Crystal record: ZrSn3Se3S5 (P1)

ZrSn3Se3S5 was built from SnSe2 (P-3m1) by replacing 25% of the Sn by Zr in an ordered pattern, then replacing 62.5% of the Se by S in an ordered pattern.

VASP relaxed the cell in r2SCAN+D3(BJ), with PBE PAW potentials (S, Se, Zr_sv, Sn_d), a 450 eV cutoff, Gaussian smearing of 0.02 eV. That geometry also served for the hybrid HSE06 (VASP). A copy was also relaxed with PBE+D3(BJ) (GPAW).

Computing times, on virtual CPUs of a shared server
Method | k-points | One run
r2SCAN+D3(BJ) (VASP) | 4×4×4 | not given
r2SCAN+D3(BJ) (GPAW) | 4×4×4 | 17 min on 8 CPUs
PBE+D3(BJ) (GPAW) | 4×4×4 | 2.8 min on 4 CPUs
r2SCAN (VASP) | 4×4×4 | not given
HSE06 (VASP) | 2×2×2 | not given
One run is the wall time to compute the 12-atom cell from scratch, at fixed geometry with those k-points, plus any analysis of its bands, orbitals and charges, which differs between methods.

The formation energy's elemental references include the S8 molecule.

The crystal is triclinic (P1). Its primitive cell in extended XYZ format, in Å:
12
Lattice="-0.0155 0.0156 6.0689 7.4459 -0.007 -0.0203 -3.7291 6.4553 0.0284" pbc="T T T"
S 1.781 1.071 4.641
S -0.031 4.331 4.652
S -1.807 5.362 1.504
S 3.713 2.154 1.409
S 1.828 5.388 1.473
Se 5.611 1.057 4.462
Se 3.691 4.342 4.461
Se -0.003 2.204 1.642
Zr -3.686 6.394 0.213
Sn 5.557 3.221 6.022
Sn 3.698 0.041 6.006
Sn 1.839 3.234 6.046

Property | r2SCAN+D3(BJ) | HSE06 | PBE+D3(BJ)
Band gap (eV) | 0.75 | 1.18 | 0.40
Formation energy (eV/atom) | −0.774 | n/a | −0.695
Volume per atom (Å³) | 24.30 | n/a | 23.54
Harmonic-mean electron mass (m_e) | 0.493 | n/a | 0.479

In r2SCAN+D3(BJ) the gap is nearly direct in this ordered cell; the valence edge is mainly Se p; the conduction edge is mainly Sn s, S p and Zr d.

At 0 K, the machine-learned potential PET-MAD-S 1.6+D3(BJ) finds no imaginary vibration in a supercell of 24 atoms. Its r2SCAN+D3(BJ) energy of mixing from ZrSn3Se8 and ZrSn3S8 in the P-3m1 structure is +9 meV/atom.